Relaxed structures: GeSi3O8

In GeSi3O8, every Ge atom was replaced by Sn or Hf. Each began in the structure of GeSi3O8, and the atoms and the lattice relaxed within its symmetry.

HfSi3O8 (P3), relaxed in PBEsol (VASP):
{"group": "P3", "cell": {"a": 5.305, "c": 9.119}, "sites": [["Hf", "1b", "1/3", "2/3", 0.0622], ["O", "1b", "1/3", "2/3", 0.2742], ["O", "1c", "2/3", "1/3", 0.744], ["O", "3d", 0.3983, 0.0307, 0.9834], ["O", "3d", 0.4992, 0, 0.5099], ["Si", "1b", "1/3", "2/3", 0.4519], ["Si", "1c", "2/3", "1/3", 0.5672], ["Si", "1c", "2/3", "1/3", 0.9207]]}

HfSi3O8 (P3), held on the lattice of GeSi3O8, relaxed in PBEsol (VASP):
{"group": "P3", "cell": {"a": 5.083, "c": 8.753}, "sites": [["Hf", "1b", "1/3", "2/3", 0.0545], ["O", "1b", "1/3", "2/3", 0.2696], ["O", "1c", "2/3", "1/3", 0.7453], ["O", "3d", 0, 0.5919, 0.5083], ["O", "3d", 0.3592, 0.0398, 0.9877], ["Si", "1b", "1/3", "2/3", 0.4519], ["Si", "1c", "2/3", "1/3", 0.5641], ["Si", "1c", "2/3", "1/3", 0.9269]]}
